Relaxed structures: Nb2WMoS8

In Nb2WMoS8, one Nb atom in 8 (site 1 of 2) was replaced by Ga, Sb or Ta. All runs used one cell of 48 atoms, in which the atoms and the lattice relaxed.

Nb2WMoS8 (Pmm2), relaxed in r2SCAN+D3(BJ):
{"group": "Pmm2", "cell": {"a": 3.259, "b": 12.178, "c": 5.65}, "sites": [["Mo", "1b", 0, 0.5, 0.1656], ["Nb", "1a", 0, 0, 0.8255], ["Nb", "1d", 0.5, 0.5, 0.673], ["S", "2g", 0, 0.1253, 0.1707], ["S", "2g", 0, 0.3722, 0.8399], ["S", "2h", 0.5, 0.1284, 0.6594], ["S", "2h", 0.5, 0.3747, 0.3298], ["W", "1c", 0.5, 0, 0.3362]]}

Nb2WMoS8 (Pmm2), relaxed in PBE+D3(BJ):
{"group": "Pmm2", "cell": {"a": 3.235, "b": 11.928, "c": 5.608}, "sites": [["Mo", "1b", 0, 0.5, 0.1659], ["Nb", "1a", 0, 0, 0.827], ["Nb", "1d", 0.5, 0.5, 0.6717], ["S", "2g", 0, 0.1294, 0.1705], ["S", "2g", 0, 0.3685, 0.8397], ["S", "2h", 0.5, 0.1322, 0.6601], ["S", "2h", 0.5, 0.3708, 0.3295], ["W", "1c", 0.5, 0, 0.3357]]}

Ga substituting for Nb (site 1 of 2) in Nb2WMoS8 (Pmm2), 1 in 8, relaxed in r2SCAN+D3(BJ):
{"group": "Amm2", "cell": {"a": 12.202, "b": 13.002, "c": 11.322}, "sites": [["Ga", "2b", 0.5, 0, 0.7885], ["Mo", "4e", 0.5, 0.1249, 0.0471], ["Mo", "4e", 0.5, 0.1296, 0.5357], ["Nb", "2b", 0.5, 0, 0.2916], ["Nb", "4d", 0, 0.1248, 0.7115], ["Nb", "4d", 0, 0.1252, 0.2117], ["Nb", "4e", 0.5, 0.2493, 0.2887], ["S", "4c", 0.128, 0, 0.2951], ["S", "4c", 0.1283, 0, 0.7949], ["S", "4c", 0.3743, 0, 0.4629], ["S", "4c", 0.3748, 0, 0.9655], ["S", "8f", 0.125, 0.125, 0.0395], ["S", "8f", 0.1251, 0.1251, 0.5393], ["S", "8f", 0.1281, 0.2498, 0.795], ["S", "8f", 0.371, 0.1247, 0.2085], ["S", "8f", 0.3726, 0.1266, 0.7002], ["S", "8f", 0.3733, 0.2451, 0.9594], ["W", "2a", 0, 0, 0.4568], ["W", "2a", 0, 0, 0.9564], ["W", "4d", 0, 0.25, 0.4566]]}

Ga substituting for Nb (site 1 of 2) in Nb2WMoS8 (Pmm2), 1 in 8, relaxed in PBE+D3(BJ):
{"group": "Amm2", "cell": {"a": 11.938, "b": 12.902, "c": 11.252}, "sites": [["Ga", "2b", 0.5, 0, 0.7892], ["Mo", "4e", 0.5, 0.1256, 0.047], ["Mo", "4e", 0.5, 0.1282, 0.5358], ["Nb", "2b", 0.5, 0, 0.2913], ["Nb", "4d", 0, 0.1248, 0.7108], ["Nb", "4d", 0, 0.1251, 0.211], ["Nb", "4e", 0.5, 0.2498, 0.2893], ["S", "4c", 0.132, 0, 0.2949], ["S", "4c", 0.1322, 0, 0.7947], ["S", "4c", 0.3702, 0, 0.4617], ["S", "4c", 0.3711, 0, 0.967], ["S", "8f", 0.1292, 0.125, 0.0397], ["S", "8f", 0.1292, 0.1251, 0.5394], ["S", "8f", 0.132, 0.2499, 0.7947], ["S", "8f", 0.3672, 0.1252, 0.2084], ["S", "8f", 0.3686, 0.1266, 0.7002], ["S", "8f", 0.3695, 0.246, 0.9595], ["W", "2a", 0, 0, 0.457], ["W", "2a", 0, 0, 0.9567], ["W", "4d", 0, 0.25, 0.9568]]}

Sb substituting for Nb (site 1 of 2) in Nb2WMoS8 (Pmm2), 1 in 8, relaxed in r2SCAN+D3(BJ):
{"group": "Amm2", "cell": {"a": 12.218, "b": 13.025, "c": 11.387}, "sites": [["Mo", "4e", 0.5, 0.1258, 0.0519], ["Mo", "4e", 0.5, 0.1299, 0.5326], ["Nb", "2b", 0.5, 0, 0.2939], ["Nb", "4d", 0, 0.1247, 0.7113], ["Nb", "4d", 0, 0.1251, 0.2116], ["Nb", "4e", 0.5, 0.2441, 0.2872], ["S", "4c", 0.1274, 0, 0.2954], ["S", "4c", 0.1277, 0, 0.7952], ["S", "4c", 0.3735, 0, 0.9734], ["S", "4c", 0.374, 0, 0.4602], ["S", "8f", 0.1245, 0.125, 0.0396], ["S", "8f", 0.1246, 0.1252, 0.5392], ["S", "8f", 0.1275, 0.2499, 0.7952], ["S", "8f", 0.3686, 0.1239, 0.21], ["S", "8f", 0.3719, 0.1296, 0.6955], ["S", "8f", 0.3742, 0.2435, 0.9581], ["Sb", "2b", 0.5, 0, 0.791], ["W", "2a", 0, 0, 0.457], ["W", "2a", 0, 0, 0.9566], ["W", "4d", 0, 0.2499, 0.9567]]}

Sb substituting for Nb (site 1 of 2) in Nb2WMoS8 (Pmm2), 1 in 8, relaxed in PBE+D3(BJ):
{"group": "Amm2", "cell": {"a": 11.959, "b": 12.94, "c": 11.313}, "sites": [["Mo", "4e", 0.5, 0.1261, 0.0516], ["Mo", "4e", 0.5, 0.1294, 0.5331], ["Nb", "2b", 0.5, 0, 0.2932], ["Nb", "4d", 0, 0.1247, 0.7106], ["Nb", "4d", 0, 0.1251, 0.2109], ["Nb", "4e", 0.5, 0.2447, 0.2883], ["S", "4c", 0.1312, 0, 0.2951], ["S", "4c", 0.1317, 0, 0.7948], ["S", "4c", 0.3697, 0, 0.975], ["S", "4c", 0.3705, 0, 0.4604], ["S", "8f", 0.1285, 0.1249, 0.0397], ["S", "8f", 0.1286, 0.1252, 0.5392], ["S", "8f", 0.1313, 0.2499, 0.7948], ["S", "8f", 0.3651, 0.124, 0.2101], ["S", "8f", 0.3678, 0.1309, 0.6952], ["S", "8f", 0.3702, 0.2439, 0.9581], ["Sb", "2b", 0.5, 0, 0.7917], ["W", "2a", 0, 0, 0.457], ["W", "2a", 0, 0, 0.9566], ["W", "4d", 0, 0.2498, 0.9567]]}

Ta substituting for Nb (site 1 of 2) in Nb2WMoS8 (Pmm2), 1 in 8, relaxed in r2SCAN+D3(BJ):
{"group": "Amm2", "cell": {"a": 12.184, "b": 13.034, "c": 11.297}, "sites": [["Mo", "4e", 0.5, 0.1247, 0.5418], ["Mo", "4e", 0.5, 0.1254, 0.0424], ["Nb", "2b", 0.5, 0, 0.2888], ["Nb", "4d", 0, 0.125, 0.7122], ["Nb", "4d", 0, 0.125, 0.2122], ["Nb", "4e", 0.5, 0.2496, 0.2887], ["S", "4c", 0.1283, 0, 0.7953], ["S", "4c", 0.1283, 0, 0.2953], ["S", "4c", 0.3745, 0, 0.4599], ["S", "4c", 0.3751, 0, 0.9594], ["S", "8f", 0.1252, 0.125, 0.0397], ["S", "8f", 0.1252, 0.125, 0.5396], ["S", "8f", 0.1283, 0.25, 0.7953], ["S", "8f", 0.3722, 0.125, 0.205], ["S", "8f", 0.3724, 0.1245, 0.7055], ["S", "8f", 0.3747, 0.2497, 0.4602], ["Ta", "2b", 0.5, 0, 0.7883], ["W", "2a", 0, 0, 0.4569], ["W", "2a", 0, 0, 0.9569], ["W", "4d", 0, 0.25, 0.4569]]}

Ta substituting for Nb (site 1 of 2) in Nb2WMoS8 (Pmm2), 1 in 8, relaxed in PBE+D3(BJ):
{"group": "Amm2", "cell": {"a": 11.937, "b": 12.938, "c": 11.217}, "sites": [["Mo", "4e", 0.5, 0.1248, 0.5415], ["Mo", "4e", 0.5, 0.1254, 0.0424], ["Nb", "2b", 0.5, 0, 0.2896], ["Nb", "4d", 0, 0.125, 0.7114], ["Nb", "4d", 0, 0.125, 0.2114], ["Nb", "4e", 0.5, 0.2495, 0.2894], ["S", "4c", 0.132, 0, 0.7949], ["S", "4c", 0.132, 0, 0.2949], ["S", "4c", 0.3706, 0, 0.4601], ["S", "4c", 0.3712, 0, 0.96], ["S", "8f", 0.1293, 0.125, 0.0397], ["S", "8f", 0.1293, 0.125, 0.5397], ["S", "8f", 0.132, 0.25, 0.7949], ["S", "8f", 0.3686, 0.125, 0.2052], ["S", "8f", 0.3688, 0.1247, 0.7054], ["S", "8f", 0.3708, 0.2498, 0.4604], ["Ta", "2b", 0.5, 0, 0.789], ["W", "2a", 0, 0, 0.4572], ["W", "2a", 0, 0, 0.9571], ["W", "4d", 0, 0.25, 0.4571]]}
